Relaxed structures: RbKPdC2

In RbKPdC2, every Rb atom was replaced by Na or Cs. Each began in the structure of RbKPdC2, and the atoms and the lattice relaxed within its symmetry.

RbKPdC2 (P3m1), relaxed in PBEsol (VASP):
{"group": "P3m1", "cell": {"a": 5.226, "c": 5.229}, "sites": [["C", "1c", "2/3", "1/3", 0.656], ["C", "1c", "2/3", "1/3", 0.8993], ["K", "1b", "1/3", "2/3", 0.5524], ["Pd", "1c", "2/3", "1/3", 0.2787], ["Rb", "1a", 0, 0, 0.9947]]}

RbKPdC2 (P3m1), relaxed in LDA (our DFT code):
{"group": "P3m1", "cell": {"a": 5.094, "c": 5.19}, "sites": [["C", "1c", "2/3", "1/3", 0.6549], ["C", "1c", "2/3", "1/3", 0.898], ["K", "1b", "1/3", "2/3", 0.5539], ["Pd", "1c", "2/3", "1/3", 0.2776], ["Rb", "1a", 0, 0, 0.9967]]}

RbKPdC2 (P3m1), relaxed in sX-LDA (VASP):
{"group": "P3m1", "cell": {"a": 5.12, "c": 5.233}, "sites": [["C", "1c", "2/3", "1/3", 0.6538], ["C", "1c", "2/3", "1/3", 0.8922], ["K", "1b", "1/3", "2/3", 0.5541], ["Pd", "1c", "2/3", "1/3", 0.2751], ["Rb", "1a", 0, 0, 0.0059]]}

RbKPdC2 (P3m1), relaxed in vdW-DF-C09 (SIESTA):
{"group": "P3m1", "cell": {"a": 5.143, "c": 5.288}, "sites": [["C", "1c", "2/3", "1/3", 0.6535], ["C", "1c", "2/3", "1/3", 0.8988], ["K", "1b", "1/3", "2/3", 0.5565], ["Pd", "1c", "2/3", "1/3", 0.2773], ["Rb", "1a", 0, 0, 0.995]]}

NaKPdC2 (P3m1), relaxed in PBEsol (VASP):
{"group": "P3m1", "cell": {"a": 4.842, "c": 5.21}, "sites": [["C", "1c", "2/3", "1/3", 0.6383], ["C", "1c", "2/3", "1/3", 0.8822], ["K", "1b", "1/3", "2/3", 0.5765], ["Na", "1a", 0, 0, 0.0258], ["Pd", "1c", "2/3", "1/3", 0.2584]]}

NaKPdC2 (P3m1), relaxed in r2SCAN (our DFT code):
{"group": "P3m1", "cell": {"a": 4.848, "c": 5.246}, "sites": [["C", "1c", "2/3", "1/3", 0.6436], ["C", "1c", "2/3", "1/3", 0.884], ["K", "1b", "1/3", "2/3", 0.5727], ["Na", "1a", 0, 0, 0.0198], ["Pd", "1c", "2/3", "1/3", 0.2611]]}

NaKPdC2 (P3m1), relaxed in LDA (our DFT code):
{"group": "P3m1", "cell": {"a": 4.722, "c": 5.174}, "sites": [["C", "1c", "2/3", "1/3", 0.6406], ["C", "1c", "2/3", "1/3", 0.8844], ["K", "1b", "1/3", "2/3", 0.572], ["Na", "1a", 0, 0, 0.0237], ["Pd", "1c", "2/3", "1/3", 0.2604]]}

NaKPdC2 (P3m1), relaxed in sX-LDA (VASP):
{"group": "P3m1", "cell": {"a": 4.728, "c": 5.214}, "sites": [["C", "1c", "2/3", "1/3", 0.6534], ["C", "1c", "2/3", "1/3", 0.8923], ["K", "1b", "1/3", "2/3", 0.5555], ["Na", "1a", 0, 0, 0.0116], ["Pd", "1c", "2/3", "1/3", 0.2682]]}

CsKPdC2 (P3m1), relaxed in PBEsol (VASP):
{"group": "P3m1", "cell": {"a": 5.381, "c": 5.237}, "sites": [["C", "1c", "2/3", "1/3", 0.6513], ["C", "1c", "2/3", "1/3", 0.8942], ["Cs", "1a", 0, 0, 0.0057], ["K", "1b", "1/3", "2/3", 0.5546], ["Pd", "1c", "2/3", "1/3", 0.2753]]}

CsKPdC2 (P3m1), relaxed in r2SCAN (our DFT code):
{"group": "P3m1", "cell": {"a": 5.441, "c": 5.271}, "sites": [["C", "1c", "2/3", "1/3", 0.653], ["C", "1c", "2/3", "1/3", 0.8925], ["Cs", "1a", 0, 0, 0.0011], ["K", "1b", "1/3", "2/3", 0.5587], ["Pd", "1c", "2/3", "1/3", 0.2758]]}

CsKPdC2 (P3m1), relaxed in LDA (our DFT code):
{"group": "P3m1", "cell": {"a": 5.247, "c": 5.201}, "sites": [["C", "1c", "2/3", "1/3", 0.6463], ["C", "1c", "2/3", "1/3", 0.8889], ["Cs", "1a", 0, 0, 0.0137], ["K", "1b", "1/3", "2/3", 0.5614], ["Pd", "1c", "2/3", "1/3", 0.2708]]}

CsKPdC2 (P3m1), relaxed in sX-LDA (VASP):
{"group": "P3m1", "cell": {"a": 5.274, "c": 5.244}, "sites": [["C", "1c", "2/3", "1/3", 0.6453], ["C", "1c", "2/3", "1/3", 0.8832], ["Cs", "1a", 0, 0, 0.0212], ["K", "1b", "1/3", "2/3", 0.5623], ["Pd", "1c", "2/3", "1/3", 0.2691]]}

CsKPdC2 (P3m1), relaxed in vdW-DF-C09 (SIESTA):
{"group": "P3m1", "cell": {"a": 5.276, "c": 5.296}, "sites": [["C", "1c", "2/3", "1/3", 0.6461], ["C", "1c", "2/3", "1/3", 0.891], ["Cs", "1a", 0, 0, 0.0096], ["K", "1b", "1/3", "2/3", 0.5628], ["Pd", "1c", "2/3", "1/3", 0.2716]]}

CsKPdC2 (P3m1), held on the lattice of RbKPdC2, relaxed in HSE06 (our DFT code):
{"group": "P3m1", "cell": {"a": 5.296, "c": 5.278}, "sites": [["C", "1c", "2/3", "1/3", 0.649], ["C", "1c", "2/3", "1/3", 0.8866], ["Cs", "1a", 0, 0, 0.0109], ["K", "1b", "1/3", "2/3", 0.5628], ["Pd", "1c", "2/3", "1/3", 0.2717]]}

CsKPdC2 (P3m1), held on the lattice of RbKPdC2, relaxed in PBEsol (VASP):
{"group": "P3m1", "cell": {"a": 5.226, "c": 5.229}, "sites": [["C", "1c", "2/3", "1/3", 0.6459], ["C", "1c", "2/3", "1/3", 0.8885], ["Cs", "1a", 0, 0, 0.0132], ["K", "1b", "1/3", "2/3", 0.5628], ["Pd", "1c", "2/3", "1/3", 0.2706]]}

CsKPdC2 (P3m1), held on the lattice of RbKPdC2, relaxed in r2SCAN (our DFT code):
{"group": "P3m1", "cell": {"a": 5.261, "c": 5.263}, "sites": [["C", "1c", "2/3", "1/3", 0.6465], ["C", "1c", "2/3", "1/3", 0.8856], ["Cs", "1a", 0, 0, 0.0113], ["K", "1b", "1/3", "2/3", 0.5674], ["Pd", "1c", "2/3", "1/3", 0.2702]]}

CsKPdC2 (P3m1), held on the lattice of RbKPdC2, relaxed in LDA (our DFT code):
{"group": "P3m1", "cell": {"a": 5.094, "c": 5.19}, "sites": [["C", "1c", "2/3", "1/3", 0.6408], ["C", "1c", "2/3", "1/3", 0.883], ["Cs", "1a", 0, 0, 0.0215], ["K", "1b", "1/3", "2/3", 0.5698], ["Pd", "1c", "2/3", "1/3", 0.266]]}

CsKPdC2 (P3m1), held on the lattice of RbKPdC2, relaxed in sX-LDA (VASP):
{"group": "P3m1", "cell": {"a": 5.12, "c": 5.233}, "sites": [["C", "1c", "2/3", "1/3", 0.6414], ["C", "1c", "2/3", "1/3", 0.8792], ["Cs", "1a", 0, 0, 0.0275], ["K", "1b", "1/3", "2/3", 0.567], ["Pd", "1c", "2/3", "1/3", 0.2661]]}
